Relaxed structures: SrPtAs

Superlattices of SrPtAs and BaPtAs were built with (0001) interfaces. Each has n planes of Sr and then n of Ba, and n was varied. Indices refer to the conventional cell of the ordered crystal (P63/mmc). Each stands free: its atoms and lattice relaxed, so the two kinds of layer share one in-plane lattice. The two pure crystals are given unstrained, in the same structure.

SrPtAs (P63/mmc), relaxed in LDA (VASP):
{"group": "P6_3/mmc", "cell": {"a": 4.217, "c": 8.819}, "sites": [["As", "2d", "1/3", "2/3", 0.75], ["Pt", "2c", "1/3", "2/3", 0.25], ["Sr", "2a", 0, 0, 0]]}

BaSrPt2As2 (P-3m1), 1 + 1 superlattice, relaxed in LDA (VASP):
{"group": "P-3m1", "cell": {"a": 4.246, "c": 9.13}, "sites": [["As", "2d", "1/3", "2/3", 0.7581], ["Ba", "1b", 0, 0, 0.5], ["Pt", "2d", "1/3", "2/3", 0.2357], ["Sr", "1a", 0, 0, 0]]}

BaSrPt2As2 (P-3m1), 3 + 3 superlattice, relaxed in LDA (VASP):
{"group": "P-3m1", "cell": {"a": 4.241, "c": 27.448}, "sites": [["As", "2d", "1/3", "2/3", 0.2599], ["As", "2d", "1/3", "2/3", 0.5801], ["As", "2d", "1/3", "2/3", 0.9132], ["Ba", "1a", 0, 0, 0], ["Ba", "2c", 0, 0, 0.1735], ["Pt", "2d", "1/3", "2/3", 0.0868], ["Pt", "2d", "1/3", "2/3", 0.4203], ["Pt", "2d", "1/3", "2/3", 0.7384], ["Sr", "1b", 0, 0, 0.5], ["Sr", "2c", 0, 0, 0.34]]}

BaSrPt2As2 (P-6m2), 4 + 4 superlattice, relaxed in LDA (VASP):
{"group": "P-6m2", "cell": {"a": 4.241, "c": 36.601}, "sites": [["As", "1e", "2/3", "1/3", 0], ["As", "1f", "2/3", "1/3", 0.5], ["As", "2h", "1/3", "2/3", 0.1303], ["As", "2h", "1/3", "2/3", 0.38], ["As", "2i", "2/3", "1/3", 0.2599], ["Ba", "2g", 0, 0, 0.0651], ["Ba", "2g", 0, 0, 0.1952], ["Pt", "1c", "1/3", "2/3", 0], ["Pt", "1d", "1/3", "2/3", 0.5], ["Pt", "2h", "1/3", "2/3", 0.2614], ["Pt", "2i", "2/3", "1/3", 0.1301], ["Pt", "2i", "2/3", "1/3", 0.3803], ["Sr", "2g", 0, 0, 0.3201], ["Sr", "2g", 0, 0, 0.4401]]}

BaPtAs (P63/mmc), relaxed in LDA (VASP):
{"group": "P6_3/mmc", "cell": {"a": 4.273, "c": 9.468}, "sites": [["As", "2d", "1/3", "2/3", 0.75], ["Ba", "2a", 0, 0, 0], ["Pt", "2c", "1/3", "2/3", 0.25]]}
